Relaxed structures: PdAuSn6Bi2

In PdAuSn6Bi2, every Pd atom was replaced by Ni or Ag. Each began in the structure of PdAuSn6Bi2, and the atoms and the lattice relaxed within its symmetry.

PdAuSn6Bi2 (P2), relaxed in r2SCAN (GPAW):
{"group": "P2", "cell": {"a": 6.581, "b": 6.598, "c": 6.783, "beta": 118.51}, "sites": [["Au", "1a", 0, 0.0027, 0], ["Bi", "2e", 0.2258, 0.1689, 0.7403], ["Pd", "1c", 0.5, 0.5127, 0], ["Sn", "2e", 0.0493, 0.6634, 0.7447], ["Sn", "2e", 0.2934, 0.3428, 0.2564], ["Sn", "2e", 0.4469, 0.8172, 0.2563]]}

PdAuSn6Bi2 (P2), relaxed in LDA (SIESTA):
{"group": "P2", "cell": {"a": 6.534, "b": 6.536, "c": 6.644, "beta": 118.6}, "sites": [["Au", "1a", 0, 0.001, 0], ["Bi", "2e", 0.2272, 0.1698, 0.7404], ["Pd", "1c", 0.5, 0.512, 0], ["Sn", "2e", 0.0477, 0.6643, 0.7457], ["Sn", "2e", 0.2894, 0.3412, 0.2549], ["Sn", "2e", 0.4522, 0.8182, 0.2572]]}

NiAuSn6Bi2 (P2), relaxed in LDA (SIESTA):
{"group": "P2", "cell": {"a": 6.459, "b": 6.469, "c": 6.563, "beta": 118.13}, "sites": [["Au", "1a", 0, 0.9996, 0], ["Bi", "2e", 0.2351, 0.1801, 0.742], ["Ni", "1c", 0.5, 0.5099, 0], ["Sn", "2e", 0.0636, 0.6609, 0.7519], ["Sn", "2e", 0.2892, 0.3455, 0.2493], ["Sn", "2e", 0.4553, 0.8088, 0.2542]]}

AgAuSn6Bi2 (P2), relaxed in r2SCAN (GPAW):
{"group": "P2", "cell": {"a": 6.647, "b": 6.62, "c": 6.886, "beta": 117.23}, "sites": [["Ag", "1c", 0.5, 0.5124, 0], ["Au", "1a", 0, 0.9979, 0], ["Bi", "2e", 0.2731, 0.1752, 0.6988], ["Sn", "2e", 0.0583, 0.6857, 0.7367], ["Sn", "2e", 0.2389, 0.3272, 0.2551], ["Sn", "2e", 0.4219, 0.8068, 0.26]]}

AgAuSn6Bi2 (P2), relaxed in LDA (SIESTA):
{"group": "P2", "cell": {"a": 6.594, "b": 6.585, "c": 6.669, "beta": 118.04}, "sites": [["Ag", "1c", 0.5, 0.5123, 0], ["Au", "1a", 0, 0.0043, 0], ["Bi", "2e", 0.2301, 0.1638, 0.734], ["Sn", "2e", 0.0409, 0.6698, 0.7422], ["Sn", "2e", 0.2808, 0.3351, 0.2646], ["Sn", "2e", 0.4441, 0.823, 0.2587]]}
